Relaxed structures: NiFe

Films of NiFe with (10-10) faces were cut to different thicknesses. Each has the bulk's composition, and bare surfaces. Indices refer to the conventional cell of the ordered crystal (R-3m). On the cubic axes of the simpler crystal in which Fe and Ni aren't told apart, (10-10) is of the type {211}. The in-plane lattice was held at the bulk's, and all atoms relaxed.

The (10-10) surface of NiFe (R-3m), 3.6 Å film, spin-polarized, relaxed in PBEsol (VASP):
10
Lattice="12.2012 0 0 0 2.474 0 0 0 15.8566" pbc="T T F"
Ni 4.088 1.237 6.594
Fe 10.175 1.237 6.643
Fe 2.054 0 7.193
Ni 8.139 0 7.241
Ni 0 1.237 7.928
Fe 6.101 1.237 7.928
Ni 4.062 0 8.616
Fe 10.147 0 8.664
Fe 2.026 1.237 9.214
Ni 8.113 1.237 9.263

The (10-10) surface of NiFe (R-3m), 4.3 Å film, spin-polarized, relaxed in PBEsol (VASP):
12
Lattice="12.2012 0 0 0 2.474 0 0 0 16.5708" pbc="T T F"
Ni 3.992 1.237 6.637
Fe 10.216 1.237 6.691
Fe 2.01 0 7.214
Ni 8.209 0 7.275
Fe 6.128 1.237 7.76
Ni 0.013 1.237 7.888
Ni 4.054 0 8.683
Fe 10.14 0 8.811
Ni 8.059 1.237 9.296
Fe 2.057 1.237 9.357
Ni 0.075 0 9.934
Fe 6.052 0 9.88

The (10-10) surface of NiFe (R-3m), 5.0 Å film, spin-polarized, relaxed in PBEsol (VASP):
14
Lattice="12.2012 0 0 0 2.474 0 0 0 17.2849" pbc="T T F"
Ni 4.003 1.237 6.597
Fe 10.17 1.237 6.568
Fe 2.033 0 7.274
Ni 8.159 0 7.319
Fe 6.111 1.237 7.832
Ni 0.016 1.237 7.866
Ni 4.067 0 8.642
Fe 10.168 0 8.642
Ni 8.119 1.237 9.418
Fe 2.023 1.237 9.453
Fe 6.101 0 10.011
Ni 12.176 0 9.965
Ni 4.131 1.237 10.688
Fe 10.165 1.237 10.717

The (10-10) surface of NiFe (R-3m), 5.7 Å film, spin-polarized, relaxed in PBEsol (VASP):
16
Lattice="12.2012 0 0 0 2.474 0 0 0 17.9991" pbc="T T F"
Ni 4.017 1.237 6.609
Fe 10.216 1.237 6.587
Fe 2.028 0 7.18
Ni 8.183 0 7.267
Ni 0.011 1.237 7.919
Fe 6.133 1.237 7.866
Ni 4.113 0 8.653
Fe 10.159 0 8.672
Fe 2.043 1.237 9.327
Ni 8.088 1.237 9.346
Fe 6.068 0 10.133
Ni 12.19 0 10.08
Ni 4.018 1.237 10.732
Fe 10.174 1.237 10.819
Fe 1.985 0 11.412
Ni 8.184 0 11.39
